Crystal record: TiCoNiSi6 (Imm2)

This crystal was derived from RuCoNiSi6 (Imm2; itself made from CoSi2 by substitution) by replacing Ru by Ti.

Method
Structure relaxed by PBEsol in a DFT program. Relaxed separately: the machine-learned potential SevenNet-l3i5.

Computing times, on virtual CPUs of a shared Intel Xeon (Granite Rapids) server
Method | k-points | One run
PBEsol | 9×9×9 | 82 s on 2 CPUs
r2SCAN | 9×9×9 | 5.5 min on 1 CPU
SevenNet-l3i5 | n/a | under 1 s on 1 CPU
One run is the wall time to compute the 9-atom cell from scratch, at fixed geometry with those k-points, plus any analysis of its bands, orbitals and charges, which differs between methods.

The cell's proportions changed by 33% as it relaxed. The density of states is a broadened average over interpolated bands, and can be 20% or more from the value at the Fermi level itself. The properties listed below are for a state with no moment on Co or Ni.

Structure
The crystal is orthorhombic (Imm2). Its primitive cell in JSON:
{"lattice_angstrom": [[-3.697, 0.0, 0.0], [0.0, 6.519, 0.0], [1.8485, -3.2595, -5.0978]], "species": ["Si", "Si", "Si", "Si", "Si", "Si", "Co", "Ni", "Ti"], "fractional": [[0.4978, 0.7074, 0.9957], [0.4978, 0.2883, 0.9957], [0.1714, 0.4575, 0.3428], [0.1714, 0.8853, 0.3428], [0.8296, 0.1222, 0.6592], [0.8296, 0.5369, 0.6592], [0.3067, 0.3067, 0.6134], [0.6953, 0.6953, 0.3906], [0.0004, 0.0004, 0.0008]]}

Stability
At 0 K, SevenNet-l3i5 finds no imaginary vibration in a supercell of 72 atoms.

Properties
Formation energy (eV/atom): PBEsol gives −0.432, SevenNet-l3i5 gives −0.380
Volume per atom (Å³): PBEsol gives 13.65, SevenNet-l3i5 gives 14.04
Bulk modulus (GPa): SevenNet-l3i5 gives 136
Density of states at E_F (states/eV per atom): PBEsol gives 0.47

It has no band gap in PBEsol, and the states at the Fermi level are mainly Ti d and Si p.